Relaxed structures: LuWO4

In LuWO4, a fraction x of the Lu atoms was replaced by La. Every composition used one cell of 12 atoms with 2 of these sites, and the atoms and the lattice relaxed.

LaLuW2O8 (C2), relaxed in PBEsol (VASP):
{"group": "C2", "cell": {"a": 6.782, "b": 11.125, "c": 5.034, "beta": 128.07}, "sites": [["La", "2b", 0, 0.1356, 0.5], ["Lu", "2a", 0, 0.8656, 0], ["O", "4c", 0.1066, 0.7077, 0.3485], ["O", "4c", 0.1412, 0.299, 0.898], ["O", "4c", 0.2372, 0.4653, 0.4733], ["O", "4c", 0.2412, 0.524, 0.9653], ["W", "2a", 0, 0.415, 0], ["W", "2b", 0, 0.5918, 0.5]]}
